Relaxed structures: Sr2MoO4

Hydrostatic pressure was applied to Sr2MoO4. The atoms and the lattice relaxed at each pressure.

Sr2MoO4 (I4/mmm), at 3 GPa, relaxed in PBEsol (VASP):
{"group": "I4/mmm", "cell": {"a": 3.856, "c": 12.748}, "sites": [["Mo", "2a", 0, 0, 0], ["O", "4c", 0, 0.5, 0], ["O", "4e", 0, 0, 0.164], ["Sr", "4e", 0, 0, 0.351]]}

Sr2MoO4 (I4/mmm), at 12 GPa, relaxed in PBEsol (VASP):
{"group": "I4/mmm", "cell": {"a": 3.801, "c": 12.498}, "sites": [["Mo", "2a", 0, 0, 0], ["O", "4c", 0, 0.5, 0], ["O", "4e", 0, 0, 0.1653], ["Sr", "4e", 0, 0, 0.3513]]}
